Computed properties of Pb2Cd3SeTe4 (I4mm)

Pb2Cd3SeTe4 was derived from Pb2Zn3SeTe4 (I4mm; itself made from ZnTe by substitution) by replacing Zn by Cd.

Method
We optimised the atoms and lattice with plane-wave r2SCAN in VASP, keeping the symmetry. For comparison we relaxed it with PBEsol (VASP) and the machine-learned potential MACE-MPA-0.

Computing times, on virtual CPUs of a shared Intel Xeon server
Method | k-points | One run
r2SCAN (VASP) | 8×8×8 | 5.7 min on 16 CPUs
PBEsol (VASP) | 8×8×8 | 4.4 min on 2 CPUs
MACE-MPA-0 | n/a | under 1 s on 1 CPU
One run is the wall time to compute the 10-atom cell from scratch, at fixed geometry with those k-points, plus any analysis of its bands, orbitals and charges, which differs between methods.

A machine-learned potential finds that this structure, once disturbed, distorts and gains at least 40 meV per atom. The density of states is a broadened average over interpolated bands, and can be 20% or more from the value at the Fermi level itself.

Structure
data_Pb2Cd3SeTe4
_symmetry_space_group_name_H-M 'I4mm'
_symmetry_Int_Tables_number 107
_cell_length_a 4.43
_cell_length_b 4.43
_cell_length_c 30.56
_cell_angle_alpha 90
_cell_angle_beta 90
_cell_angle_gamma 90
loop_
_atom_site_label
_atom_site_fract_x
_atom_site_fract_y
_atom_site_fract_z
Cd1 0 0 0.6057
Cd2 0 0 0.1999
Cd3 0 0 0.4018
Se1 0 0 0.6962
Te1 0 0 0.1062
Te2 0 0 0.2961
Te3 0 0 0.8981
Te4 0 0 0.5033
Pb1 0 0 0.001
Pb2 0 0 0.7917

Properties
Formation energy (eV/atom): r2SCAN gives −0.438, PBEsol gives −0.297, MACE-MPA-0 gives −0.348
Volume per atom (Å³): r2SCAN gives 29.99, PBEsol gives 28.77, MACE-MPA-0 gives 30.97
Density of states at E_F (states/eV per atom): r2SCAN gives 0.19, PBEsol gives 0.23

It has no band gap in r2SCAN.

Stability
At 0 K, MACE-MPA-0 finds it unstable, with imaginary vibration at the zone centre (down to 69i cm⁻¹).